Cu12AlAg3 (Immm)

This crystal was derived from Cu3Al (C2/m) by replacing 75% of the Al by Ag in an ordered pattern.

Method
Structure relaxed by r2SCAN in the program VASP. Relaxed separately: the machine-learned potential PET-OMAD-S.

Computing times, on virtual CPUs of a shared Intel Xeon server
Method | k-points | One run
r2SCAN (VASP) | 7×5×5 | not given
r2SCAN (GPAW) | 7×5×5 | 13 min on 8 CPUs
PET-OMAD-S | n/a | under 1 s on 1 CPU
One run is the wall time to compute the 16-atom cell from scratch, at fixed geometry with those k-points, plus any analysis of its bands, orbitals and charges, which differs between methods.

The density of states is a broadened average over interpolated bands, and can be 20% or more from the value at the Fermi level itself. A review of the runs doubts the density of states from r2SCAN (VASP), as the k-mesh, or the interpolation on it, may be too coarse.

Structure
The crystal is orthorhombic (Immm). Its primitive cell in POSCAR format:
Cu12AlAg3
1.0
3.7063 0 3.7063
1.8808 -3.6925 -5.5872
1.8808 3.6925 -5.5872
Ag Al Cu
3 1 12
Direct
0.9963 0.4963 0.4963
0.25 0.25 0.25
0.5037 0.0037 0.0037
0.75 0.75 0.75
0.997 0.997 0.997
0.25 0.75 0.75
0.503 0.503 0.503
0.75 0.25 0.25
0.625 0.6281 0.1164
0.875 0.3836 0.8719
0.1195 0.1164 0.6281
0.3805 0.8719 0.3836
0.3805 0.3836 0.8719
0.625 0.1164 0.6281
0.875 0.8719 0.3836
0.1195 0.6281 0.1164

Properties
Property | Method and value
Formation energy (eV/atom) | r2SCAN gives 0.024, PET-OMAD-S gives 0.013
Volume per atom (Å³) | r2SCAN gives 12.78, PET-OMAD-S gives 12.55
Bulk modulus (GPa) | PET-OMAD-S gives 141
Density of states within 0.4 eV of E_F (states/eV per atom) | r2SCAN gives 0.29

It has no band gap in r2SCAN.

Stability
At 0 K, PET-OMAD-S finds no imaginary vibration in a supercell of 32 atoms. In r2SCAN it is unstable against its elements.